Relaxed structures: WMoO6

In WMoO6, a fraction x of the Mo atoms was replaced by Cr. Every composition used one cell of 16 atoms with 2 of these sites, and the atoms and the lattice relaxed.

W2CrMoO12 (Pmm2), unstable to distortion according to a learned potential, relaxed in PBEsol (GPAW):
{"group": "Pmm2", "cell": {"a": 5.469, "b": 7.221, "c": 5.517}, "sites": [["Cr", "1b", 0, 0.5, 0.4155], ["Mo", "1d", 0.5, 0.5, 0.9089], ["O", "2e", 0.2477, 0, 0.7753], ["O", "2e", 0.2525, 0, 0.2757], ["O", "2f", 0.2316, 0.5, 0.2369], ["O", "2f", 0.2537, 0.5, 0.72], ["O", "2g", 0, 0.2581, 0.5005], ["O", "2h", 0.5, 0.256, 0.0124], ["W", "1a", 0, 0, 0.5652], ["W", "1c", 0.5, 0, 0.0689]]}

WCrO6 (Amm2), relaxed in PBEsol (GPAW) (doubtful):
{"group": "Amm2", "cell": {"a": 7.014, "b": 5.499, "c": 5.551}, "sites": [["Cr", "2b", 0.5, 0, 0.3992], ["O", "4c", 0.2639, 0, 0.5097], ["O", "4d", 0, 0.2466, 0.7775], ["O", "4e", 0.5, 0.2303, 0.2279], ["W", "2a", 0, 0, 0.5705]]}
